Relaxed structures from a DFT study of Si on Zn's site in ZnSe (F-43m)

They can include metastable forms and reference structures, such as a clean host or a free molecule. Learned potentials proposed many of the starting structures, and made any amorphous part.

A periodic cell (Se27SiZn26, charge +2), relaxed in r2SCAN:
54
Lattice="-8.4998 0 8.4998 0 8.4998 8.4998 -8.4998 8.4998 0" pbc="T T T"
Zn -2.883 2.885 0.078
Zn -5.634 5.637 0.074
Zn -5.66 2.838 2.841
Zn -2.841 5.662 2.841
Zn -2.868 0.083 2.871
Zn -0.077 2.882 2.879
Zn -8.421 5.63 2.873
Zn -5.631 8.438 2.87
Se -4.247 4.24 4.252
Se -7.079 7.083 4.266
Se -9.905 9.906 4.27
Zn -5.624 0.087 5.624
Zn -8.43 2.876 5.626
Zn -0.076 5.635 5.631
Zn -2.875 8.439 5.626
Zn -2.838 2.839 5.662
Zn -11.326 5.687 5.671
Zn -5.658 5.659 5.66
Zn -8.496 8.498 5.695
Zn -5.681 11.333 5.678
Se -7.089 4.259 7.088
Se -9.917 7.078 7.083
Se -4.262 7.084 7.083
Se -12.729 9.906 7.094
Se -7.081 9.912 7.082
Se -9.91 12.727 7.09
Zn -5.622 2.881 8.422
Zn -2.866 5.637 8.426
Si -8.495 0.003 8.498
Zn -8.499 5.699 8.498
Zn -11.306 8.499 8.504
Zn -5.694 8.5 8.496
Zn -8.498 11.309 8.5
Se -15.657 9.835 9.844
Se -9.832 15.652 9.841
Se -9.911 4.262 9.912
Se -12.736 7.083 9.918
Se -7.082 7.079 9.918
Se -9.917 9.914 9.918
Se -4.265 9.906 9.909
Se -12.746 12.75 9.921
Se -7.084 12.726 9.915
Zn -5.672 5.686 11.324
Zn -8.503 8.501 11.305
Zn -11.323 11.332 11.318
Se -9.916 7.085 12.737
Se -12.752 9.926 12.749
Se -7.093 9.908 12.734
Se -9.922 12.748 12.748
Se -12.748 15.582 12.75
Se -15.576 12.753 12.752
Se -12.753 12.753 15.576
Se -9.843 9.833 15.661
Se -15.658 15.651 15.661

A periodic cell (Se27SiZn26), relaxed in r2SCAN with forces of up to 0.12 eV/Å left:
54
Lattice="-8.4998 0 8.4998 0 8.4998 8.4998 -8.4998 8.4998 0" pbc="T T T"
Zn -2.786 2.79 0.028
Zn -0.029 2.838 2.821
Zn -5.706 2.939 2.796
Zn -2.962 0.09 2.94
Se -4.258 4.294 4.242
Se -7.118 7.102 4.242
Se -9.94 9.957 4.274
Zn -5.556 0.091 5.544
Zn -8.471 2.789 5.713
Zn -2.814 2.927 5.683
Zn -5.683 5.707 5.654
Zn -8.518 8.529 5.669
Zn -2.788 8.481 5.712
Se -7.085 4.266 7.081
Se -9.922 7.086 7.077
Se -4.267 7.09 7.101
Se -7.096 9.933 7.089
Se -12.721 9.959 7.063
Se -9.9 12.835 7.1
Zn -5.675 2.841 8.472
Zn -8.503 5.689 8.497
Zn -2.903 5.659 8.543
Zn -11.328 8.528 8.482
Zn -5.681 8.524 8.508
Zn -8.505 11.376 8.494
Si -8.407 16.633 8.594
Se -9.918 4.264 9.913
Se -12.755 7.101 9.884
Se -7.079 7.082 9.919
Se -15.615 9.919 9.88
Se -9.909 9.933 9.906
Se -4.293 9.961 9.928
Se -12.778 12.693 9.933
Se -7.12 12.848 9.881
Se -10.186 15.544 10.132
Zn -11.344 5.708 11.319
Zn -5.676 5.652 11.326
Zn -14.182 8.508 11.316
Zn -8.49 8.523 11.319
Zn -11.337 11.315 11.353
Zn -8.579 14.18 11.372
Se -9.896 7.09 12.735
Se -7.069 9.959 12.709
Se -15.569 12.69 12.721
Se -12.728 9.864 12.771
Se -9.908 12.682 12.801
Se -12.749 15.529 12.752
Zn -8.453 5.661 14.1
Zn -14.147 11.315 14.162
Zn -11.325 14.142 14.175
Se -15.358 15.539 15.319
Se -12.697 12.679 15.589
Se -9.796 9.793 15.705
Zn -14.124 14.173 16.926

A periodic cell (Se27SiZn26), relaxed in r2SCAN:
54
Lattice="-8.4998 0 8.4998 0 8.4998 8.4998 -8.4998 8.4998 0" pbc="T T T"
Zn -2.83 2.872 0.07
Zn -5.659 2.879 2.842
Zn -2.842 0.074 2.9
Zn -8.466 5.677 2.868
Se -4.238 4.273 4.264
Se -7.069 7.111 4.253
Se -9.885 9.948 4.268
Zn -5.601 0.074 5.66
Zn -2.828 2.846 5.673
Zn -8.432 2.87 5.671
Zn -11.306 5.676 5.694
Zn -5.676 5.69 5.669
Zn -8.494 8.514 5.673
Se -7.054 4.259 7.11
Se -9.899 7.091 7.102
Se -4.266 7.095 7.1
Se -12.732 9.948 7.115
Se -7.068 9.928 7.09
Se -9.906 12.739 7.095
Si -0.864 7.604 7.64
Zn -14.132 5.679 8.536
Zn -8.489 5.673 8.511
Zn -11.326 8.514 8.507
Zn -5.676 8.517 8.514
Zn -8.496 11.332 8.504
Zn -11.386 14.129 8.524
Zn -14.241 11.272 8.587
Se -15.698 9.807 9.802
Se -9.889 4.261 9.948
Se -12.746 7.112 9.933
Se -7.066 7.082 9.935
Se -9.909 9.928 9.932
Se -4.257 9.928 9.938
Se -12.774 12.719 9.935
Se -7.085 12.763 9.916
Se -9.961 15.58 9.977
Zn -11.332 5.691 11.326
Zn -8.484 8.518 11.324
Zn -14.239 8.595 11.262
Zn -16.912 11.273 11.26
Zn -11.333 11.343 11.351
Zn -14.148 14.177 11.352
Se -9.898 7.096 12.732
Se -12.765 9.914 12.736
Se -7.062 9.928 12.745
Se -15.565 12.721 12.728
Se -9.9 12.741 12.769
Se -12.723 15.59 12.777
Zn -11.355 8.532 14.143
Zn -16.976 14.132 14.116
Zn -14.149 11.345 14.167
Se -15.524 15.582 15.544
Se -9.887 9.939 15.616
Se -12.73 12.743 15.602

A periodic cell (Se64SiZn63, charge +2), relaxed in r2SCAN:
128
Lattice="-11.333 0 11.333 0 11.333 11.333 -11.333 11.333 0" pbc="T T T"
Zn -5.669 5.67 0.008
Zn -2.884 2.885 0.083
Zn -8.458 8.461 0.079
Zn -2.878 0.084 2.88
Zn -5.686 2.85 2.85
Zn -0.083 2.884 2.884
Zn -8.484 5.65 2.85
Zn -2.851 5.688 2.851
Zn -11.253 8.457 2.879
Zn -5.651 8.485 2.851
Zn -8.458 11.262 2.877
Se -4.25 4.248 4.252
Se -7.082 7.08 4.253
Se -9.915 9.918 4.273
Se -12.745 12.746 4.275
Zn -8.485 2.85 5.648
Zn -2.851 8.485 5.65
Zn -5.666 0.008 5.667
Zn -2.849 2.851 5.687
Zn -11.326 5.668 5.666
Zn -5.667 5.666 5.668
Zn -0.008 5.67 5.668
Zn -14.163 8.506 5.678
Zn -8.483 8.485 5.685
Zn -11.331 11.333 5.709
Zn -5.668 11.327 5.667
Zn -8.504 14.167 5.68
Se -7.082 4.248 7.084
Se -9.92 7.084 7.086
Se -4.251 7.08 7.083
Se -12.751 9.913 7.09
Se -7.085 9.919 7.086
Se -15.58 12.745 7.086
Se -9.912 12.752 7.091
Se -12.745 15.58 7.087
Zn -8.453 0.086 8.452
Zn -11.256 2.881 8.454
Zn -5.647 2.851 8.485
Zn -14.165 5.683 8.503
Zn -8.483 5.687 8.484
Zn -2.849 5.651 8.485
Zn -16.99 8.507 8.504
Zn -11.328 8.506 8.505
Zn -5.684 8.485 8.484
Zn -0.081 8.459 8.457
Zn -14.161 11.339 8.506
Zn -8.505 11.33 8.505
Zn -2.879 11.261 8.455
Zn -11.338 14.163 8.506
Zn -5.681 14.167 8.503
Zn -8.505 16.993 8.505
Se -9.92 4.272 9.918
Se -12.753 7.089 9.915
Se -7.084 7.084 9.921
Se -15.578 9.913 9.915
Se -9.917 9.916 9.917
Se -4.272 9.918 9.917
Se -18.392 12.747 9.921
Se -12.749 12.748 9.918
Se -7.09 12.752 9.913
Se -15.58 15.58 9.921
Se -9.913 15.577 9.914
Se -12.747 18.393 9.92
Si -11.332 0.004 11.333
Zn -8.453 2.883 11.251
Zn -11.333 5.71 11.333
Zn -5.665 5.669 11.327
Zn -14.162 8.507 11.339
Zn -8.505 8.507 11.329
Zn -2.876 8.46 11.255
Zn -16.959 11.333 11.336
Zn -11.334 11.335 11.334
Zn -5.709 11.334 11.331
Zn -14.161 14.162 11.329
Zn -8.506 14.163 11.338
Zn -11.333 16.96 11.334
Se -12.748 4.273 12.749
Se -15.582 7.085 12.748
Se -21.325 12.673 12.678
Se -4.274 12.746 12.747
Se -7.086 15.579 12.747
Se -9.918 18.392 12.749
Se -12.67 21.323 12.674
Se -9.914 7.089 12.753
Se -18.395 9.919 12.752
Se -12.75 9.916 12.75
Se -7.089 9.913 12.752
Se -9.917 12.748 12.75
Se -15.577 12.752 12.755
Se -18.43 15.569 12.754
Se -12.753 15.576 12.754
Se -15.568 18.431 12.753
Zn -8.503 5.682 14.163
Zn -11.339 8.507 14.162
Zn -5.677 8.506 14.163
Zn -14.162 11.33 14.162
Zn -8.506 11.339 14.161
Zn -16.988 14.166 14.163
Zn -11.329 14.162 14.161
Zn -14.163 16.992 14.162
Se -12.747 7.085 15.583
Se -15.582 9.919 15.582
Se -9.915 9.913 15.578
Se -7.085 12.745 15.582
Se -18.429 12.755 15.571
Se -12.755 12.752 15.577
Se -21.245 15.57 15.572
Se -15.584 15.585 15.584
Se -9.92 15.579 15.581
Se -18.416 18.417 15.584
Se -12.752 18.43 15.57
Se -15.568 21.246 15.569
Zn -8.504 8.507 16.989
Zn -11.336 11.334 16.958
Zn -14.164 14.166 16.986
Zn -17 17.003 17
Se -12.751 9.919 18.395
Se -9.922 12.747 18.393
Se -15.572 12.755 18.429
Se -18.417 15.586 18.417
Se -12.755 15.569 18.43
Se -21.247 18.431 18.431
Se -15.584 18.417 18.416
Se -18.431 21.247 18.431
Se -15.572 15.57 21.246
Se -18.432 18.431 21.248
Se -12.678 12.673 21.326
Se -21.327 21.322 21.328

A periodic cell (Se64SiZn63), relaxed in r2SCAN:
128
Lattice="-11.333 0 11.333 0 11.333 11.333 -11.333 11.333 0" pbc="T T T"
Zn -2.799 2.789 0.039
Zn -5.69 2.867 2.835
Zn -8.525 5.718 2.809
Zn -8.505 11.334 2.828
Zn -2.95 0.034 2.942
Zn -0.025 2.849 2.854
Se -7.092 7.102 4.242
Se -9.94 9.921 4.238
Se -4.255 4.266 4.251
Se -12.768 12.76 4.267
Zn -8.498 2.867 5.645
Zn -5.665 0.011 5.668
Zn -2.838 2.861 5.681
Zn -5.671 5.693 5.663
Zn -8.516 8.512 5.66
Zn -11.347 11.334 5.669
Zn -5.65 11.32 5.683
Zn -8.496 14.143 5.67
Zn -11.334 16.974 5.653
Se -7.081 4.266 7.079
Se -9.92 7.083 7.083
Se -4.25 7.099 7.083
Se -12.753 9.906 7.087
Se -7.092 9.914 7.085
Se -9.926 12.742 7.09
Se -15.579 12.761 7.087
Se -12.754 15.597 7.1
Zn -8.391 0.035 8.384
Zn -11.295 2.789 8.535
Zn -5.651 2.861 8.496
Zn -8.5 5.676 8.495
Zn -2.822 5.707 8.511
Zn -11.336 8.495 8.505
Zn -5.675 8.505 8.504
Zn -14.168 11.333 8.499
Zn -8.506 11.333 8.506
Zn -2.793 11.295 8.541
Zn -5.646 14.136 8.514
Zn -11.336 14.171 8.505
Zn -8.486 16.971 8.498
Se -9.911 4.252 9.915
Se -12.746 7.067 9.92
Se -7.085 7.077 9.92
Se -15.579 9.906 9.914
Se -9.917 9.907 9.921
Se -4.259 9.908 9.933
Se -12.747 12.744 9.919
Se -7.088 12.741 9.928
Se -18.398 12.76 9.899
Se -15.566 15.597 9.913
Se -9.922 15.586 9.924
Se -12.74 18.46 9.927
Zn -8.478 2.851 11.307
Zn -11.33 5.662 11.336
Zn -14.161 8.494 11.331
Zn -8.501 8.492 11.338
Zn -16.996 11.334 11.32
Zn -11.331 11.33 11.335
Zn -5.674 11.331 11.349
Zn -14.161 14.171 11.33
Zn -8.504 14.17 11.337
Zn -17.014 16.974 11.332
Zn -11.335 17.024 11.332
Zn -5.632 16.962 11.334
Zn -14.228 19.797 11.365
Si -11.237 22.414 11.43
Se -15.584 7.082 12.746
Se -18.427 9.92 12.728
Se -12.745 9.907 12.75
Se -15.576 12.742 12.742
Se -12.742 15.586 12.745
Se -9.939 18.477 12.728
Se -12.751 4.252 12.756
Se -9.913 7.066 12.753
Se -7.083 9.902 12.759
Se -9.914 12.745 12.753
Se -21.23 12.819 12.767
Se -4.276 12.76 12.77
Se -18.41 15.558 12.753
Se -7.104 15.604 12.75
Se -15.614 18.358 12.766
Se -12.996 21.163 12.945
Zn -14.171 5.676 14.166
Zn -17.006 8.511 14.152
Zn -11.328 8.492 14.165
Zn -14.159 11.332 14.162
Zn -8.496 11.331 14.171
Zn -16.995 14.143 14.171
Zn -11.329 14.169 14.163
Zn -19.837 16.971 14.163
Zn -14.168 16.972 14.181
Zn -17.007 19.806 14.173
Zn -11.395 19.822 14.201
Se -12.746 7.077 15.582
Se -15.58 9.913 15.575
Se -9.907 9.901 15.584
Se -18.407 12.722 15.592
Se -12.738 12.741 15.579
Se -7.085 12.761 15.581
Se -15.572 15.539 15.598
Se -21.247 15.558 15.589
Se -9.916 15.604 15.564
Se -18.416 18.372 15.584
Se -12.753 18.361 15.623
Se -15.623 21.209 15.633
Zn -14.162 8.504 16.992
Zn -11.317 11.33 16.994
Zn -14.152 14.136 17.02
Zn -16.994 16.965 17.006
Zn -11.332 16.962 17.034
Zn -19.827 19.805 16.993
Zn -14.166 19.802 17.018
Se -12.732 9.908 18.409
Se -9.896 12.76 18.392
Se -18.401 15.539 18.427
Se -21.234 18.358 18.386
Se -15.567 18.364 18.432
Se -18.366 21.209 18.377
Se -15.549 12.71 18.45
Se -12.728 15.526 18.455
Zn -22.633 19.797 19.774
Zn -16.982 19.802 19.834
Zn -14.149 16.957 19.85
Se -21.052 21.163 21.006
Se -18.376 18.36 21.247
Se -12.664 12.668 21.336
Se -15.545 15.525 21.272
Zn -19.797 19.82 22.607

A periodic cell (Se64SiZn63, charge +1, net moment 1 μB), relaxed in r2SCAN:
128
Lattice="-11.333 0 11.333 0 11.333 11.333 -11.333 11.333 0" pbc="T T T"
Zn -5.66 5.659 0.007
Zn -8.463 8.47 0.015
Zn -2.857 2.855 0.057
Zn -5.685 2.853 2.844
Zn -8.498 5.671 2.835
Zn -2.847 5.685 2.844
Zn -5.662 8.497 2.838
Zn -8.483 11.296 2.85
Zn -2.896 0.04 2.894
Zn -0.048 2.871 2.872
Zn -11.318 8.469 2.87
Se -7.085 7.086 4.248
Se -4.253 4.255 4.251
Se -9.925 9.918 4.256
Se -12.756 12.751 4.267
Zn -8.489 2.853 5.648
Zn -5.666 0.008 5.666
Zn -2.845 2.852 5.681
Zn -11.326 5.658 5.674
Zn -5.668 5.675 5.665
Zn -0.006 5.662 5.663
Zn -14.165 8.498 5.68
Zn -8.495 8.497 5.671
Zn -2.842 8.495 5.656
Zn -11.336 11.336 5.689
Zn -5.664 11.325 5.669
Zn -8.501 14.159 5.675
Se -7.081 4.255 7.079
Se -9.919 7.086 7.083
Se -4.25 7.085 7.082
Se -12.752 9.914 7.088
Se -7.088 9.917 7.085
Se -9.918 12.75 7.089
Se -15.582 12.751 7.083
Se -12.75 15.584 7.088
Zn -8.437 0.041 8.435
Zn -11.276 2.854 8.476
Zn -5.651 2.852 8.487
Zn -14.159 5.665 8.506
Zn -8.488 5.685 8.486
Zn -2.839 5.668 8.493
Zn -16.986 8.498 8.5
Zn -11.331 8.506 8.502
Zn -5.677 8.495 8.491
Zn -0.022 8.462 8.456
Zn -14.165 11.34 8.5
Zn -8.506 11.332 8.504
Zn -2.844 11.284 8.489
Zn -11.338 14.166 8.503
Zn -5.669 14.157 8.506
Zn -8.499 16.984 8.501
Se -9.914 4.268 9.917
Se -12.751 7.086 9.914
Se -7.084 7.084 9.919
Se -15.577 9.915 9.913
Se -9.918 9.916 9.917
Se -4.263 9.914 9.924
Se -12.749 12.748 9.916
Se -7.091 12.749 9.917
Se -18.398 12.752 9.909
Se -15.578 15.584 9.916
Se -9.918 15.578 9.917
Se -12.747 18.417 9.919
Zn -8.46 2.872 11.284
Zn -11.332 5.696 11.333
Zn -5.67 5.662 11.326
Zn -14.163 8.506 11.334
Zn -8.503 8.505 11.33
Zn -2.878 8.461 11.31
Zn -16.976 11.336 11.329
Zn -11.334 11.335 11.332
Zn -5.694 11.334 11.335
Zn -14.162 14.166 11.327
Zn -8.506 14.166 11.336
Zn -11.334 16.986 11.332
Si -11.314 22.608 11.352
Se -15.583 7.087 12.747
Se -18.409 9.918 12.74
Se -12.748 9.915 12.748
Se -15.576 12.75 12.748
Se -9.917 12.747 12.749
Se -21.27 12.758 12.727
Se -12.749 15.578 12.748
Se -7.091 15.585 12.748
Se -9.923 18.421 12.743
Se -12.749 4.267 12.752
Se -9.913 7.086 12.752
Se -7.089 9.912 12.753
Se -4.271 12.749 12.757
Se -18.416 15.574 12.754
Se -15.592 18.401 12.761
Se -12.816 21.235 12.803
Zn -8.503 5.67 14.162
Zn -11.336 8.505 14.162
Zn -5.678 8.498 14.166
Zn -14.162 11.332 14.16
Zn -8.502 11.339 14.164
Zn -16.991 14.159 14.165
Zn -11.329 14.165 14.16
Zn -14.165 16.984 14.167
Se -12.747 7.084 15.582
Se -15.581 9.918 15.578
Se -9.912 9.912 15.577
Se -18.421 12.742 15.578
Se -12.749 12.749 15.575
Se -7.084 12.75 15.582
Se -21.244 15.574 15.582
Se -15.581 15.57 15.588
Se -9.918 15.585 15.575
Se -18.416 18.404 15.583
Se -12.757 18.401 15.594
Se -15.596 21.233 15.599
Zn -8.499 8.499 16.987
Zn -11.33 11.334 16.972
Zn -14.16 14.157 16.997
Zn -16.998 16.994 17.001
Se -12.742 9.914 18.403
Se -15.568 12.739 18.431
Se -9.909 12.749 18.394
Se -18.411 15.57 18.418
Se -12.746 15.564 18.429
Se -21.238 18.401 18.407
Se -15.578 18.402 18.421
Se -18.4 21.234 18.402
Se -18.406 18.402 21.242
Se -21.195 21.237 21.183
Se -12.701 12.718 21.298
Se -15.57 15.565 21.253

A periodic cell (Se64SiZn63), relaxed in r2SCAN:
128
Lattice="-11.333 0 11.333 0 11.333 11.333 -11.333 11.333 0" pbc="T T T"
Zn -8.472 8.496 0.045
Zn -2.842 2.867 0.057
Zn -5.672 2.848 2.838
Zn -8.497 5.672 2.836
Zn -2.846 0.057 2.874
Zn -11.288 8.496 2.861
Se -4.251 4.256 4.25
Se -7.085 7.089 4.248
Se -9.902 9.937 4.246
Se -12.731 12.773 4.25
Zn -0.006 5.646 5.639
Zn -5.691 11.329 5.642
Zn -5.667 0 5.666
Zn -8.495 2.847 5.661
Zn -2.833 2.834 5.661
Zn -11.339 5.67 5.668
Zn -5.67 5.675 5.663
Zn -14.166 8.502 5.672
Zn -8.51 8.508 5.659
Zn -11.339 11.332 5.659
Se -7.083 4.256 7.082
Se -9.923 7.083 7.081
Se -4.253 7.086 7.081
Se -12.751 9.917 7.083
Se -7.092 9.916 7.077
Se -15.586 12.748 7.08
Se -9.919 12.749 7.079
Se -12.754 15.579 7.077
Zn -8.459 0.057 8.488
Zn -5.672 2.834 8.501
Zn -11.277 2.867 8.491
Zn -2.847 5.65 8.487
Zn -14.163 5.668 8.503
Zn -8.507 5.667 8.501
Zn -16.994 8.502 8.501
Zn -11.335 8.503 8.499
Zn -5.691 8.493 8.488
Zn -14.168 11.336 8.498
Zn -8.506 11.337 8.495
Zn -11.335 14.166 8.493
Zn -5.669 14.167 8.498
Zn -8.501 16.997 8.496
Se -9.898 4.251 9.935
Se -12.75 7.083 9.916
Se -7.091 7.08 9.914
Se -15.583 9.916 9.915
Se -9.918 9.917 9.916
Se -4.288 9.913 9.912
Se -18.417 12.772 9.935
Se -12.751 12.751 9.915
Se -7.089 12.754 9.914
Se -15.59 15.579 9.912
Se -9.915 15.579 9.913
Se -12.758 18.382 9.909
Si -0.89 10.441 10.443
Zn -5.695 5.645 11.327
Zn -16.999 5.67 11.327
Zn -11.338 5.664 11.329
Zn -14.167 8.503 11.331
Zn -8.506 8.499 11.333
Zn -2.879 8.461 11.332
Zn -17.007 11.332 11.327
Zn -11.335 11.336 11.331
Zn -5.691 11.333 11.331
Zn -14.173 14.166 11.331
Zn -8.502 14.17 11.333
Zn -11.339 16.983 11.327
Zn -19.897 14.109 11.421
Se -15.585 7.083 12.743
Se -9.917 7.08 12.749
Se -12.75 9.917 12.748
Se -21.349 12.656 12.651
Se -15.587 12.749 12.747
Se -4.264 12.749 12.75
Se -9.916 12.751 12.75
Se -7.085 15.587 12.748
Se -9.922 18.407 12.745
Se -12.731 4.251 12.769
Se -18.42 9.937 12.764
Se -7.089 9.914 12.753
Se -18.426 15.574 12.752
Se -12.754 15.579 12.751
Se -15.609 18.392 12.751
Se -12.763 21.25 12.784
Zn -19.897 11.423 14.102
Zn -22.578 14.11 14.103
Zn -14.165 5.667 14.159
Zn -17.006 8.508 14.156
Zn -11.333 8.499 14.16
Zn -5.671 8.501 14.167
Zn -14.171 11.337 14.16
Zn -8.5 11.338 14.166
Zn -17.011 14.167 14.167
Zn -11.332 14.17 14.164
Zn -19.832 16.993 14.168
Zn -14.17 16.997 14.165
Se -12.751 7.08 15.575
Se -15.589 9.917 15.574
Se -9.912 9.914 15.577
Se -18.427 12.749 15.573
Se -12.753 12.754 15.577
Se -7.083 12.753 15.583
Se -21.247 15.574 15.574
Se -15.582 15.581 15.583
Se -9.918 15.587 15.582
Se -18.414 18.416 15.585
Se -12.752 18.421 15.575
Se -15.578 21.249 15.579
Zn -14.178 8.493 16.975
Zn -8.499 8.501 16.995
Zn -11.334 11.334 16.975
Zn -19.832 14.168 16.989
Zn -14.169 14.166 16.997
Zn -17 16.997 16.999
Se -12.753 9.914 18.377
Se -15.606 12.747 18.393
Se -9.916 12.748 18.402
Se -18.416 15.581 18.418
Se -12.749 15.572 18.424
Se -21.249 18.392 18.39
Se -15.582 18.411 18.417
Se -18.42 21.249 18.422
Zn -11.334 8.462 19.788
Zn -14.204 11.335 19.795
Se -18.424 18.422 21.247
Se -21.216 21.25 21.237
Se -12.745 12.777 21.254
Se -15.575 15.572 21.25

A periodic cell (Se27SiZn26, charge +2), relaxed in HSE06:
54
Lattice="-8.4998 0 8.4998 0 8.4998 8.4998 -8.4998 8.4998 0" pbc="T T T"
Zn -2.883 2.885 0.078
Zn -5.634 5.637 0.074
Zn -5.66 2.838 2.841
Zn -2.841 5.662 2.841
Zn -2.868 0.083 2.871
Zn -0.077 2.882 2.879
Zn -8.421 5.63 2.873
Zn -5.631 8.438 2.87
Se -4.247 4.24 4.252
Se -7.079 7.083 4.266
Se -9.905 9.906 4.27
Zn -5.624 0.087 5.624
Zn -8.43 2.876 5.626
Zn -0.076 5.635 5.631
Zn -2.875 8.439 5.626
Zn -2.838 2.839 5.662
Zn -11.326 5.687 5.671
Zn -5.658 5.659 5.66
Zn -8.496 8.498 5.695
Zn -5.681 11.333 5.678
Se -7.089 4.259 7.088
Se -9.917 7.078 7.083
Se -4.262 7.084 7.083
Se -12.729 9.906 7.094
Se -7.081 9.912 7.082
Se -9.91 12.727 7.09
Zn -5.622 2.881 8.422
Zn -2.866 5.637 8.426
Si -8.495 0.003 8.498
Zn -8.499 5.699 8.498
Zn -11.306 8.499 8.504
Zn -5.694 8.5 8.496
Zn -8.498 11.309 8.5
Se -15.657 9.835 9.844
Se -9.832 15.652 9.841
Se -9.911 4.262 9.912
Se -12.736 7.083 9.918
Se -7.082 7.079 9.918
Se -9.917 9.914 9.918
Se -4.265 9.906 9.909
Se -12.746 12.75 9.921
Se -7.084 12.726 9.915
Zn -5.672 5.686 11.324
Zn -8.503 8.501 11.305
Zn -11.323 11.332 11.318
Se -9.916 7.085 12.737
Se -12.752 9.926 12.749
Se -7.093 9.908 12.734
Se -9.922 12.748 12.748
Se -12.748 15.582 12.75
Se -15.576 12.753 12.752
Se -12.753 12.753 15.576
Se -9.843 9.833 15.661
Se -15.658 15.651 15.661

A periodic cell (Se27SiZn26, charge +1, net moment 1 μB), relaxed in HSE06:
54
Lattice="-8.4998 0 8.4998 0 8.4998 8.4998 -8.4998 8.4998 0" pbc="T T T"
Zn -2.839 2.854 0.062
Zn -5.674 2.871 2.825
Zn -5.654 8.484 2.845
Zn -2.89 0.056 2.893
Zn -0.047 2.869 2.861
Zn -8.491 5.659 2.865
Se -4.25 4.261 4.25
Se -7.088 7.095 4.252
Se -9.916 9.925 4.271
Zn -5.606 0.056 5.609
Zn -8.44 2.85 5.662
Zn -2.826 2.868 5.672
Zn -11.317 5.672 5.681
Zn -5.659 5.687 5.658
Zn -8.498 8.513 5.681
Zn -2.826 8.469 5.673
Zn -5.663 11.329 5.679
Se -7.078 4.271 7.087
Se -9.913 7.09 7.086
Se -4.254 7.092 7.095
Se -12.729 9.925 7.081
Se -7.084 9.921 7.088
Se -9.902 12.769 7.096
Zn -5.636 2.87 8.451
Zn -14.135 5.659 8.51
Zn -8.497 5.697 8.5
Zn -2.865 5.652 8.488
Zn -11.319 8.514 8.499
Zn -5.68 8.513 8.504
Zn -8.497 11.339 8.502
Si -8.469 16.917 8.531
Se -9.909 4.274 9.921
Se -12.746 7.095 9.91
Se -7.079 7.086 9.921
Se -15.625 9.91 9.87
Se -9.911 9.921 9.915
Se -4.266 9.924 9.923
Se -12.752 12.733 9.931
Se -7.093 12.777 9.907
Se -9.983 15.598 9.975
Zn -11.342 5.687 11.34
Zn -5.672 5.676 11.327
Zn -8.495 8.514 11.32
Zn -11.321 11.327 11.338
Se -9.903 7.091 12.745
Se -7.075 9.926 12.734
Se -15.57 12.734 12.747
Se -12.736 9.905 12.764
Se -9.911 12.728 12.773
Se -12.742 15.558 12.756
Zn -8.51 5.655 14.136
Se -15.523 15.602 15.52
Se -12.726 12.729 15.588
Se -9.832 9.862 15.671

A periodic cell (Se27SiZn26), relaxed in HSE06:
54
Lattice="-8.4998 0 8.4998 0 8.4998 8.4998 -8.4998 8.4998 0" pbc="T T T"
Zn -2.786 2.79 0.028
Zn -0.029 2.838 2.821
Zn -5.706 2.939 2.796
Zn -2.962 0.09 2.94
Se -4.258 4.294 4.242
Se -7.118 7.102 4.242
Se -9.94 9.957 4.274
Zn -5.556 0.091 5.544
Zn -8.471 2.789 5.713
Zn -2.814 2.927 5.683
Zn -5.683 5.707 5.654
Zn -8.518 8.529 5.669
Zn -2.788 8.481 5.712
Se -7.085 4.266 7.081
Se -9.922 7.086 7.077
Se -4.267 7.09 7.101
Se -7.096 9.933 7.089
Se -12.721 9.959 7.063
Se -9.9 12.835 7.1
Zn -5.675 2.841 8.472
Zn -8.503 5.689 8.497
Zn -2.903 5.659 8.543
Zn -11.328 8.528 8.482
Zn -5.681 8.524 8.508
Zn -8.505 11.376 8.494
Si -8.407 16.633 8.594
Se -9.918 4.264 9.913
Se -12.755 7.101 9.884
Se -7.079 7.082 9.919
Se -15.615 9.919 9.88
Se -9.909 9.933 9.906
Se -4.293 9.961 9.928
Se -12.778 12.693 9.933
Se -7.12 12.848 9.881
Se -10.186 15.544 10.132
Zn -11.344 5.708 11.319
Zn -5.676 5.652 11.326
Zn -14.182 8.508 11.316
Zn -8.49 8.523 11.319
Zn -11.337 11.315 11.353
Zn -8.579 14.18 11.372
Se -9.896 7.09 12.735
Se -7.069 9.959 12.709
Se -15.569 12.69 12.721
Se -12.728 9.864 12.771
Se -9.908 12.682 12.801
Se -12.749 15.529 12.752
Zn -8.453 5.661 14.1
Zn -14.147 11.315 14.162
Zn -11.325 14.142 14.175
Se -15.358 15.539 15.319
Se -12.697 12.679 15.589
Se -9.796 9.793 15.705
Zn -14.124 14.173 16.926

A periodic cell (Se27SiZn26, charge +2), relaxed in DD-RSH-CAM:
54
Lattice="-8.4998 0 8.4998 0 8.4998 8.4998 -8.4998 8.4998 0" pbc="T T T"
Zn -2.873 2.876 0.069
Zn -5.642 5.645 0.07
Zn -5.661 2.835 2.839
Zn -2.839 5.661 2.84
Zn -2.863 0.078 2.865
Zn -0.069 2.874 2.87
Zn -8.427 5.639 2.862
Zn -5.64 8.439 2.861
Se -4.247 4.239 4.252
Se -7.085 7.087 4.269
Se -9.901 9.905 4.27
Zn -5.63 0.077 5.629
Zn -8.435 2.872 5.631
Zn -0.071 5.644 5.639
Zn -2.865 8.44 5.636
Zn -2.835 2.836 5.665
Zn -11.324 5.686 5.676
Zn -5.658 5.659 5.662
Zn -8.495 8.499 5.697
Zn -5.682 11.329 5.679
Se -7.093 4.262 7.092
Se -9.914 7.08 7.084
Se -4.265 7.089 7.089
Se -12.731 9.904 7.097
Se -7.082 9.914 7.084
Se -9.905 12.727 7.092
Zn -5.628 2.875 8.431
Zn -2.857 5.642 8.429
Zn -8.499 5.699 8.5
Zn -11.303 8.498 8.503
Zn -5.696 8.5 8.497
Zn -8.499 11.305 8.501
Si -8.502 16.991 8.504
Se -15.676 9.82 9.819
Se -9.824 15.668 9.829
Se -9.907 4.263 9.908
Se -12.732 7.089 9.914
Se -7.083 7.081 9.915
Se -9.916 9.912 9.918
Se -4.266 9.905 9.904
Se -7.088 12.726 9.91
Se -12.744 12.757 9.922
Zn -5.677 5.686 11.322
Zn -8.502 8.499 11.303
Zn -11.32 11.329 11.317
Se -9.912 7.09 12.733
Se -12.75 9.923 12.749
Se -7.096 9.905 12.733
Se -9.922 12.755 12.745
Se -12.746 15.579 12.747
Se -15.578 12.755 12.755
Se -12.756 12.755 15.579
Se -9.82 9.819 15.68
Se -15.673 15.676 15.676
